Relaxed structures: Ba3Sr3Ca

Films of Ba3Sr3Ca with (0001) faces were cut to different thicknesses. Each has the bulk's composition, and bare surfaces. Indices refer to the conventional cell of the ordered crystal (P63/m). The in-plane lattice was held at the bulk's, and all atoms relaxed.

Ba3Sr3Ca (P63/m), relaxed in PBEsol:
{"group": "P6_3/m", "cell": {"a": 11.143, "c": 6.863}, "sites": [["Ba", "6h", 0.0564, 0.2462, 0.25], ["Ca", "2c", "1/3", "2/3", 0.25], ["Sr", "6h", 0.098, 0.4844, 0.75]]}

The (0001) surface of Ba3Sr3Ca (P63/m), 3.4 Å film, relaxed in r2SCAN:
7
Lattice="11.5192 0 0 -5.7596 9.9759 0 0 0 13" pbc="T T F"
Ba 8.97 0.532 6.5
Ba 1.736 1.941 6.5
Ca 5.76 3.325 6.5
Sr -1.666 4.755 6.5
Sr 2.475 6.156 6.5
Ba 6.573 7.502 6.5
Sr -0.809 9.041 6.5

The (0001) surface of Ba3Sr3Ca (P63/m), 3.4 Å film, relaxed in PBEsol:
7
Lattice="11.1428 0 0 -5.5714 9.6499 0 0 0 13" pbc="T T F"
Ba 8.694 0.497 6.5
Ba 1.655 1.872 6.5
Ca 5.571 3.217 6.5
Sr -1.621 4.593 6.5
Sr 2.405 5.95 6.5
Ba 6.365 7.281 6.5
Sr -0.784 8.757 6.5

The (0001) surface of Ba3Sr3Ca (P63/m), 6.9 Å film, relaxed in r2SCAN:
14
Lattice="11.5192 0 0 -5.7596 9.9759 0 0 0 16.4314" pbc="T T F"
Ba 8.988 0.548 6.444
Ba 1.74 1.918 6.444
Ba 6.551 7.509 6.444
Sr -1.675 4.791 6.542
Sr 2.448 6.13 6.542
Sr -0.773 9.031 6.542
Ca 5.76 3.325 6.779
Ca 0 6.651 9.652
Sr 6.533 0.945 9.889
Sr 3.312 3.846 9.889
Sr 7.434 5.185 9.889
Ba -0.791 2.466 9.987
Ba 4.019 8.057 9.987
Ba -3.228 9.428 9.987

The (0001) surface of Ba3Sr3Ca (P63/m), 6.9 Å film, relaxed in PBEsol:
14
Lattice="11.1428 0 0 -5.5714 9.6499 0 0 0 16.4314" pbc="T T F"
Ba 8.71 0.501 6.487
Ba 1.65 1.857 6.487
Ba 6.354 7.293 6.487
Sr -1.617 4.611 6.586
Sr 2.387 5.944 6.586
Sr -0.769 8.745 6.586
Ca 5.571 3.217 6.8
Ca 0 6.433 9.631
Sr 6.341 0.905 9.845
Sr 3.185 3.706 9.845
Sr 7.189 5.039 9.845
Ba -0.783 2.357 9.944
Ba 3.921 7.793 9.944
Ba -3.139 9.149 9.944

The (0001) surface of Ba3Sr3Ca (P63/m), 10.3 Å film, relaxed in r2SCAN:
21
Lattice="11.5192 0 0 -5.7596 9.9759 0 0 0 19.8629" pbc="T T F"
Ba 8.99 0.568 6.343
Ba 1.756 1.907 6.343
Ba 6.533 7.502 6.343
Sr -1.658 4.822 6.543
Sr 2.413 6.129 6.543
Sr -0.755 9.001 6.543
Ca 5.76 3.325 6.711
Sr 6.526 0.961 9.931
Ba -0.762 2.456 9.931
Sr 3.329 3.844 9.931
Sr 7.424 5.171 9.931
Ca 0 6.651 9.931
Ba 4.013 8.088 9.931
Ba -3.252 9.407 9.931
Ca 5.76 3.325 13.152
Sr -1.658 4.822 13.32
Sr 2.413 6.129 13.32
Sr -0.755 9.001 13.32
Ba 8.99 0.568 13.52
Ba 1.756 1.907 13.52
Ba 6.533 7.502 13.52

The (0001) surface of Ba3Sr3Ca (P63/m), 10.3 Å film, relaxed in PBEsol:
21
Lattice="11.1428 0 0 -5.5714 9.6499 0 0 0 19.8629" pbc="T T F"
Ba 8.722 0.518 6.471
Ba 1.659 1.837 6.471
Ba 6.333 7.294 6.471
Sr -1.612 4.644 6.636
Sr 2.355 5.932 6.636
Sr -0.744 8.724 6.636
Ca 5.571 3.217 6.779
Sr 6.341 0.924 9.931
Ba -0.759 2.346 9.931
Sr 3.202 3.696 9.931
Sr 7.172 5.029 9.931
Ca 0 6.433 9.931
Ba 3.919 7.819 9.931
Ba -3.16 9.134 9.931
Ca 5.571 3.217 13.084
Sr -1.612 4.644 13.227
Sr 2.355 5.932 13.227
Sr -0.744 8.724 13.227
Ba 8.722 0.518 13.392
Ba 1.659 1.837 13.392
Ba 6.333 7.294 13.392

The (0001) surface of Ba3Sr3Ca (P63/m), 13.7 Å film, relaxed in r2SCAN:
28
Lattice="11.5192 0 0 -5.7596 9.9759 0 0 0 23.2943" pbc="T T F"
Ba 8.984 0.571 6.273
Ba 1.762 1.91 6.273
Ba 6.532 7.495 6.273
Sr -1.67 4.833 6.459
Sr 2.409 6.114 6.459
Sr -0.739 9.005 6.459
Ca 5.76 3.325 6.636
Ba -0.753 2.468 9.841
Ba 3.999 8.09 9.841
Ba -3.246 9.394 9.841
Sr 6.498 0.979 9.904
Sr 3.358 3.859 9.904
Sr 7.423 5.138 9.904
Ca 0 6.651 9.88
Ca 5.76 3.325 13.414
Sr -1.663 4.838 13.39
Sr 2.402 6.117 13.39
Sr -0.739 8.997 13.39
Ba 9.006 0.581 13.454
Ba 1.76 1.886 13.454
Ba 6.513 7.508 13.454
Ca 0 6.651 16.658
Sr 6.499 0.971 16.835
Sr 3.351 3.862 16.835
Sr 7.429 5.143 16.835
Ba -0.773 2.481 17.021
Ba 3.997 8.066 17.021
Ba -3.224 9.405 17.021

The (0001) surface of Ba3Sr3Ca (P63/m), 13.7 Å film, relaxed in PBEsol:
28
Lattice="11.1428 0 0 -5.5714 9.6499 0 0 0 23.2943" pbc="T T F"
Ba 8.716 0.519 6.473
Ba 1.663 1.842 6.473
Ba 6.335 7.289 6.473
Sr -1.618 4.648 6.632
Sr 2.355 5.925 6.632
Sr -0.737 8.727 6.632
Ca 5.571 3.217 6.784
Ba -0.758 2.35 9.924
Ca 0 6.433 9.936
Ba 3.915 7.819 9.924
Ba -3.157 9.131 9.924
Sr 6.317 0.935 9.957
Sr 3.223 3.712 9.957
Sr 7.175 5.003 9.957
Sr -1.604 4.647 13.337
Sr 2.349 5.938 13.337
Sr -0.745 8.715 13.337
Ba 8.729 0.519 13.371
Ba 1.656 1.831 13.371
Ca 5.571 3.217 13.358
Ba 6.329 7.3 13.371
Ca 0 6.433 16.51
Sr 6.308 0.923 16.663
Sr 3.216 3.725 16.663
Sr 7.189 5.002 16.663
Ba -0.764 2.361 16.821
Ba 3.909 7.808 16.821
Ba -3.145 9.131 16.821
